Relaxed structures: CO2

The crystal structure of CO2 at 6 GPa was changed from Cmce to P41212 or fluorite. The composition was held, and the atoms and the lattice relaxed at 6 GPa within each structure's symmetry.

CO2 (Cmce), at 6 GPa, relaxed in r2SCAN+rVV10 (our DFT code):
{"group": "Cmce", "cell": {"a": 4.798, "b": 4.382, "c": 6.084}, "sites": [["C", "4a", 0, 0, 0], ["O", "8f", 0, 0.2113, 0.8859]]}

CO2 (Cmce), at 6 GPa, relaxed in rVV10 (Quantum ESPRESSO):
{"group": "Cmce", "cell": {"a": 4.826, "b": 4.406, "c": 6.108}, "sites": [["C", "4a", 0, 0, 0], ["O", "8f", 0, 0.2122, 0.8855]]}

CO2 (P42/mnm), at 6 GPa, relaxed in r2SCAN+rVV10 (our DFT code):
{"group": "P4_2/mnm", "cell": {"a": 3.812, "c": 4.373}, "sites": [["C", "2b", 0, 0, 0.5], ["O", "4g", 0.2148, 0.2148, 0.5]]}

CO2 (Fm-3m), at 6 GPa, relaxed in r2SCAN+rVV10 (our DFT code):
{"group": "Fm-3m", "cell": {"a": 4.406}, "sites": [["C", "4a", 0, 0, 0], ["O", "8c", 0.25, 0.25, 0.25]]}

CO2 (Fm-3m), at 6 GPa, relaxed in rVV10 (Quantum ESPRESSO):
{"group": "Fm-3m", "cell": {"a": 4.506}, "sites": [["C", "4a", 0, 0, 0], ["O", "8c", 0.25, 0.25, 0.25]]}
